Crystal record: Ag2B (P63/mmc)

This crystal was modelled from Pt2B (P63/mmc) by replacing Pt by Ag.

The geometry is from r2SCAN (our DFT code, 500 eV cutoff) under symmetry constraints. Values from the hybrid HSE06 (our DFT code), PBEsol (our DFT code) and the machine-learned potential MACE-MPA-0 follow a separate relaxation.

Computing times, on virtual CPUs of a shared AMD EPYC server
Method | k-points | One run
r2SCAN (our DFT code) | 16×16×4 | 37 s on 1 CPU
r2SCAN (VASP) | 16×16×4 | not given
PBEsol (our DFT code) | 16×16×4 | 33 s on 1 CPU
r2SCAN+SOC (VASP) | 16×16×4 | not given
SCAN (VASP) | 16×16×4 | not given
r2SCAN-L (VASP) | 16×16×4 | not given
HSE06 (our DFT code) | 13×13×3 | 33 s on 6 CPUs
MACE-MPA-0 | n/a | under 1 s on 1 CPU
One run is the wall time to compute the 6-atom cell from scratch, at fixed geometry with those k-points, plus any analysis of its bands, orbitals and charges, which differs between methods.

HSE06 tends to make a metal's bands too wide and its moments too large, so a GGA is often nearer to measurement. The density of states is a broadened average over interpolated bands, and can be 20% or more from the value at the Fermi level itself.

The crystal is hexagonal (P63/mmc). Its primitive cell in extended XYZ format, in Å:
6
Lattice="3.0615 0 0 -1.5307 2.6513 0 0 0 10.533" pbc="T T T"
B 0 1.768 2.633
B 1.531 0.884 7.9
Ag 0 1.768 6.441
Ag 1.531 0.884 4.092
Ag 1.531 0.884 1.174
Ag 0 1.768 9.359

Property | r2SCAN | HSE06 | PBEsol | MACE-MPA-0
Formation energy (eV/atom) | 0.796 | 0.862 | 0.698 | 0.746
Volume per atom (Å³) | 14.25 | 14.27 | 13.73 | 14.89
Bulk modulus (GPa) | 112 | 106 | 128 | 74
Density of states at E_F (states/eV per atom) | 0.35 | 0.27 | 0.35 | n/a
Shear modulus (GPa) | 31 | n/a | 38 | 24
Debye temperature from elasticity (K) | 259 | n/a | 286 | 231
Highest phonon at Γ (cm⁻¹) | n/a | 433 | 458 | 381

It has no band gap in r2SCAN, and the states at the Fermi level are mainly B p and Ag d. It has none in HSE06 either.

At 0 K, PBEsol finds no imaginary vibration at the zone centre. In r2SCAN it is unstable against its elements.